Crystal record: PtPd2Cu6 (C2/m)

The starting structure is a calculated one from the Alexandria database (agm003481006).

PBEsol: plane-wave DFT, gave the structure
HSE06: hybrid DFT, at the PBEsol geometry
MACE-MPA-0: machine-learned potential, relaxed for itself
HSE12: hybrid DFT, at the PBEsol geometry

Computing times, on virtual CPUs of a shared AMD EPYC server
Method | k-points | One run
PBEsol | 10×10×5 | 1.7 min on 1 CPU
r2SCAN | 10×10×5 | 82 s on 1 CPU
HSE06 | 10×10×5 | 84 s on 12 CPUs
HSE12 | 10×10×5 | 68 s on 12 CPUs
MACE-MPA-0 | n/a | under 1 s on 1 CPU
PBEsol+DMFT (w2dynamics) | 10×10×10 | not given
One run is the wall time to compute the 9-atom cell from scratch, at fixed geometry with those k-points, plus any analysis of its bands, orbitals and charges, which differs between methods. DMFT's k-points and times are for primitive cells, which can have fewer atoms, and one run covers its bands and all the iterations of its loop.

HSE06 tends to make a metal's bands too wide and its moments too large, so a GGA is often nearer to measurement. HSE12 tends to make a metal's bands too wide and its moments too large, so a GGA is often nearer to measurement. HSE12 is a refit of the screened hybrid HSE06, with more exact exchange. The density of states is a broadened average over interpolated bands, and can be 20% or more from the value at the Fermi level itself.

Property | Method and value
Formation energy (eV/atom) | PBEsol gives −0.103, MACE-MPA-0 gives −0.117
Volume per atom (Å³) | PBEsol gives 12.56, MACE-MPA-0 gives 13.24
Bulk modulus (GPa) | MACE-MPA-0 gives 150
Density of states at E_F (states/eV per atom) | PBEsol gives 0.33, HSE06 gives 0.22, HSE12 gives 0.20

It has no band gap in PBEsol. It has none in HSE06 or HSE12 either. Dynamical mean-field theory (PBEsol+DMFT in w2dynamics; U = 5.1 eV and J = 0.7 eV on Pd d) describes the paramagnet at 600 K. Such results depend on U and J. The paramagnet is a Fermi liquid. It has a mass enhancement of 1.0 and no large unscreened d moment.

At 0 K, MACE-MPA-0 finds no imaginary vibration in a supercell of 72 atoms.

{"space_group": "C2/m (No. 12)", "abc_angstrom": [8.252, 3.72, 7.786], "angles": [90, 108.94, 90], "sites": [["Cu", "4i", 0.0024, 0, 0.6698], ["Cu", "4i", 0.3334, 0, 0.1077], ["Cu", "4i", 0.6656, 0, 0.2198], ["Pd", "4i", 0.3319, 0, 0.4364], ["Pt", "2a", 0, 0, 0]]}